Relaxed structures: In7Te10

Biaxial strain was applied to In7Te10 in the (11-20) plane. Positive strain is tensile. The atoms and the rest of the lattice relaxed, so that the only stress is the imposed one.

In7Te10 (R32), -2.4% biaxial strain in the (11-20) plane, relaxed in PBEsol:
{"group": "C2", "cell": {"a": 14.865, "b": 15.167, "c": 10.384, "beta": 91.97}, "sites": [["In", "4c", 0.0359, 0.2145, 0.3252], ["In", "4c", 0.0387, 0.711, 0.8246], ["In", "4c", 0.0734, 0.4987, 0.4243], ["In", "4c", 0.1313, 0.0145, 0.5764], ["In", "4c", 0.2181, 0.6378, 0.1187], ["In", "4c", 0.228, 0.3471, 0.1422], ["In", "4c", 0.2487, 0.5816, 0.7477], ["Te", "2a", 0, 0.8388, 0], ["Te", "2b", 0, 0.8978, 0.5], ["Te", "4c", 0.0494, 0.383, 0.2125], ["Te", "4c", 0.0779, 0.0849, 0.1541], ["Te", "4c", 0.1121, 0.67, 0.3347], ["Te", "4c", 0.1123, 0.5508, 0.9277], ["Te", "4c", 0.136, 0.2016, 0.5654], ["Te", "4c", 0.1587, 0.9972, 0.8453], ["Te", "4c", 0.1823, 0.7492, 0.66], ["Te", "4c", 0.1944, 0.2962, 0.8923], ["Te", "4c", 0.2279, 0.4436, 0.5673]]}

In7Te10 (R32), -1.2% biaxial strain in the (11-20) plane, relaxed in PBEsol:
{"group": "C2", "cell": {"a": 15.047, "b": 15.001, "c": 10.511, "beta": 91.97}, "sites": [["In", "4c", 0.0371, 0.2129, 0.3276], ["In", "4c", 0.0394, 0.7105, 0.8256], ["In", "4c", 0.0734, 0.4994, 0.4257], ["In", "4c", 0.1318, 0.0138, 0.5761], ["In", "4c", 0.2167, 0.6387, 0.1189], ["In", "4c", 0.2282, 0.3472, 0.1438], ["In", "4c", 0.2487, 0.5798, 0.7492], ["Te", "2a", 0, 0.839, 0], ["Te", "2b", 0, 0.8979, 0.5], ["Te", "4c", 0.0517, 0.3829, 0.215], ["Te", "4c", 0.079, 0.0826, 0.1572], ["Te", "4c", 0.111, 0.6716, 0.3318], ["Te", "4c", 0.114, 0.5494, 0.9284], ["Te", "4c", 0.1343, 0.2028, 0.5665], ["Te", "4c", 0.1593, 0.9986, 0.8426], ["Te", "4c", 0.1815, 0.7485, 0.6619], ["Te", "4c", 0.1966, 0.2988, 0.8951], ["Te", "4c", 0.2274, 0.4438, 0.5653]]}

In7Te10 (R32), +1.2% biaxial strain in the (11-20) plane, relaxed in PBEsol:
{"group": "C2", "cell": {"a": 15.413, "b": 14.738, "c": 10.767, "beta": 91.97}, "sites": [["In", "4c", 0.04, 0.2105, 0.3325], ["In", "4c", 0.0406, 0.7094, 0.8285], ["In", "4c", 0.0732, 0.5008, 0.4275], ["In", "4c", 0.1323, 0.0129, 0.576], ["In", "4c", 0.214, 0.6395, 0.1184], ["In", "4c", 0.2291, 0.3475, 0.1471], ["In", "4c", 0.248, 0.5773, 0.75], ["Te", "2a", 0, 0.8392, 0], ["Te", "2b", 0, 0.8985, 0.5], ["Te", "4c", 0.0566, 0.3826, 0.2198], ["Te", "4c", 0.0821, 0.0785, 0.165], ["Te", "4c", 0.1085, 0.6738, 0.3248], ["Te", "4c", 0.1175, 0.5467, 0.9281], ["Te", "4c", 0.1302, 0.2049, 0.5692], ["Te", "4c", 0.1607, 0.0012, 0.8376], ["Te", "4c", 0.179, 0.7478, 0.6657], ["Te", "4c", 0.2013, 0.3024, 0.9016], ["Te", "4c", 0.2266, 0.4453, 0.5608]]}

In7Te10 (R32), +2.4% biaxial strain in the (11-20) plane, relaxed in PBEsol:
{"group": "C2", "cell": {"a": 15.596, "b": 14.633, "c": 10.894, "beta": 91.97}, "sites": [["In", "4c", 0.0413, 0.7087, 0.8302], ["In", "4c", 0.0415, 0.2096, 0.335], ["In", "4c", 0.073, 0.5016, 0.428], ["In", "4c", 0.1324, 0.0127, 0.5759], ["In", "4c", 0.2127, 0.6395, 0.1176], ["In", "4c", 0.2297, 0.3476, 0.1488], ["In", "4c", 0.2474, 0.5764, 0.7495], ["Te", "2a", 0, 0.8391, 0], ["Te", "2b", 0, 0.899, 0.5], ["Te", "4c", 0.0592, 0.3823, 0.2223], ["Te", "4c", 0.084, 0.0767, 0.1694], ["Te", "4c", 0.1071, 0.6745, 0.3208], ["Te", "4c", 0.1192, 0.5453, 0.9275], ["Te", "4c", 0.128, 0.206, 0.5708], ["Te", "4c", 0.1615, 0.0025, 0.8351], ["Te", "4c", 0.1774, 0.7477, 0.6676], ["Te", "4c", 0.2035, 0.3035, 0.9053], ["Te", "4c", 0.2262, 0.4465, 0.5583]]}

In7Te10 (R32), +2.4% biaxial strain in the (11-20) plane, other dimensions held, relaxed in PBEsol:
{"group": "C2", "cell": {"a": 15.596, "b": 14.859, "c": 10.894, "beta": 91.97}, "sites": [["In", "4c", 0.0412, 0.7066, 0.8305], ["In", "4c", 0.042, 0.2108, 0.3356], ["In", "4c", 0.073, 0.501, 0.4276], ["In", "4c", 0.1322, 0.0148, 0.5768], ["In", "4c", 0.2135, 0.6381, 0.116], ["In", "4c", 0.2308, 0.3471, 0.1492], ["In", "4c", 0.2473, 0.5794, 0.7474], ["Te", "2a", 0, 0.8351, 0], ["Te", "2b", 0, 0.9028, 0.5], ["Te", "4c", 0.0601, 0.3813, 0.2238], ["Te", "4c", 0.0845, 0.0802, 0.17], ["Te", "4c", 0.1072, 0.6711, 0.3195], ["Te", "4c", 0.12, 0.5456, 0.9258], ["Te", "4c", 0.1281, 0.2056, 0.5719], ["Te", "4c", 0.1621, 0.0015, 0.8357], ["Te", "4c", 0.1763, 0.7482, 0.6674], ["Te", "4c", 0.2037, 0.3004, 0.9068], ["Te", "4c", 0.2268, 0.4494, 0.5584]]}
